Monoclinic Hf2S2TeSe from first principles

This crystal was derived from HfSSe (C2/m; itself made from HfSe2 by substitution) by making a 1 + 1 superlattice of Se and Te (100) planes ({0001} on the underlying hexagonal axes).

Method
The geometry is from r2SCAN+D3(BJ) (VASP, 450 eV cutoff) under symmetry constraints. Single-point runs followed with the hybrid HSE06 (VASP) and r2SCAN+rVV10 (VASP). Values from rev-vdW-DF2 (VASP) follow a separate relaxation.

Computing times, on virtual CPUs of a shared Intel Xeon server
Method | k-points | One run
r2SCAN+D3(BJ) (VASP) | 9×6×9 | not given
r2SCAN+D3(BJ) (GPAW) | 9×6×9 | 5.9 min on 8 CPUs
rev-vdW-DF2 (VASP) | 9×6×9 | not given
r2SCAN+rVV10 (VASP) | 9×6×9 | not given
HSE06 (VASP) | 5×4×5 | not given
One run is the wall time to compute the 6-atom cell from scratch, at fixed geometry with those k-points, plus any analysis of its bands, orbitals and charges, which differs between methods.

Spin-orbit coupling is left out of the properties listed below, though the crystal holds Te. The formation energy's elemental references include the S8 molecule. The density of states is a broadened average over interpolated bands, and can be 20% or more from the value at the Fermi level itself.

Structure
The crystal is monoclinic (Cm). Its primitive cell in extended XYZ format, in Å:
6
Lattice="3.7287 0 0 0 6.4473 -0.0708 1.8643 3.0607 6.3674" pbc="T T T"
S 1.864 7.346 4.997
S 3.729 2.146 1.377
Te 3.729 4.114 4.534
Se 1.864 5.413 1.568
Hf 3.729 6.424 -0.003
Hf 1.864 3.244 0.013

Properties
Method | Band gap (eV) | Formation energy (eV/atom) | Volume per atom (Å³) | Density of states within 0.4 eV of E_F (states/eV per atom)
r2SCAN+D3(BJ) | 0.03 | −1.565 | 25.65 | n/a
HSE06 | 0.32 | n/a | n/a | n/a
rev-vdW-DF2 | 0.00 | −1.389 | 25.21 | 0.15
r2SCAN+rVV10 | 0.00 | n/a | n/a | 0.09